Relaxed structures: Al

Films of Al with (111) faces were cut to different thicknesses. Each has the bulk's composition, and bare surfaces. The in-plane lattice was held at the bulk's, and all atoms relaxed.

The (111) surface of Al (Fm-3m), 7.0 Å film, relaxed in PBEsol (GPAW):
3
Lattice="2.8418 0 0 -1.4209 2.461 0 0 0 17.6404" pbc="T T F"
Al 0 1.641 6.518
Al 1.421 0.82 8.82
Al 0 0 11.122

The (111) surface of Al (Fm-3m), 11.6 Å film, relaxed in PBEsol (GPAW):
5
Lattice="2.8418 0 0 -1.4209 2.461 0 0 0 22.2808" pbc="T T F"
Al 0 1.641 6.442
Al 1.421 0.82 8.803
Al 0 0 11.14
Al 0 1.641 13.478
Al 1.421 0.82 15.839

The (111) surface of Al (Fm-3m), 16.2 Å film, relaxed in PBEsol (GPAW):
7
Lattice="2.8418 0 0 -1.4209 2.461 0 0 0 26.9212" pbc="T T F"
Al 0 1.641 6.443
Al 1.421 0.82 8.795
Al 0 0 11.123
Al 0 1.641 13.461
Al 1.421 0.82 15.798
Al 0 0 18.127
Al 0 1.641 20.478

The (111) surface of Al (Fm-3m), 20.9 Å film, relaxed in PBEsol (GPAW):
9
Lattice="2.8418 0 0 -1.4209 2.461 0 0 0 31.5617" pbc="T T F"
Al 0 1.641 6.465
Al 1.421 0.82 8.805
Al 0 0 11.123
Al 0 1.641 13.453
Al 1.421 0.82 15.781
Al 0 0 18.108
Al 0 1.641 20.439
Al 1.421 0.82 22.757
Al 0 0 25.097
